Li4BaAs2 (R-3m)

The starting structure is a calculated one, made by putting other elements into a structure from the Materials Project or the Crystallography Open Database and relaxing it with the learned potential PET-OMat.

Method
VASP relaxed the cell in r2SCAN, with PBE PAW potentials (Li_sv, As, Ba_sv_GW), a 520 eV cutoff, Gaussian smearing of 0.1 eV. That geometry also served for the hybrid HSE06 (VASP). A copy was also relaxed with PBEsol (Quantum ESPRESSO).

Computing times, on virtual CPUs of a shared Intel Xeon server
Method | k-points | One run
r2SCAN (VASP) | 10×10×10 | not given
r2SCAN (GPAW) | 10×10×10 | 6.9 min on 6 CPUs
PBEsol (Quantum ESPRESSO) | 10×10×10 | not given
r2SCAN+rVV10 (VASP) | 10×10×10 | not given
TPSSh (VASP) | 6×6×6 | not given
HSE06 (VASP) | 6×6×6 | not given
RPA@r2SCAN (VASP) | n/a | not given
One run is the wall time to compute the 7-atom cell from scratch, at fixed geometry with those k-points, plus any analysis of its bands, orbitals and charges, which differs between methods. The RPA's time for a cell covers about twenty starts of its program, on the primitive cell and several k-meshes, which count as one run.

Properties
Band gap (eV): r2SCAN gives 1.00, HSE06 gives 1.25, PBEsol gives 0.58
Formation energy (eV/atom): r2SCAN gives −1.010, PBEsol gives −0.854
Volume per atom (Å³): r2SCAN gives 20.55, PBEsol gives 20.15
Harmonic-mean electron mass (m_e): r2SCAN gives 0.439, PBEsol gives 0.393
Harmonic-mean hole mass (m_e): r2SCAN gives 0.44, PBEsol gives 0.37

In r2SCAN the gap is indirect; the valence edge is mainly As p.

Stability
At 0 K, the machine-learned potential SevenNet-l3i5 finds no imaginary vibration in a supercell of 28 atoms. The RPA's numerical error is about 5 meV per atom in a crystal with a clear gap and 15 in one without, or at times three times that, so it doesn't resolve smaller differences. In RPA@r2SCAN (VASP), at the r2SCAN geometry, this crystal's formation energy from the elements is −0.984 eV/atom.

Structure
The crystal is trigonal (R-3m). Its primitive cell in extended XYZ format, in Å:
7
Lattice="-2.2297 3.8619 0 2.2297 3.8619 0 -2.2297 -1.2873 -8.3528" pbc="T T T"
Li 0 2.575 -4.886
Li -2.23 3.862 -3.467
Li -2.23 1.287 -5.816
Li 0 5.149 -2.537
As 0 2.575 -2.272
As -2.23 3.862 -6.081
Ba 0 0 0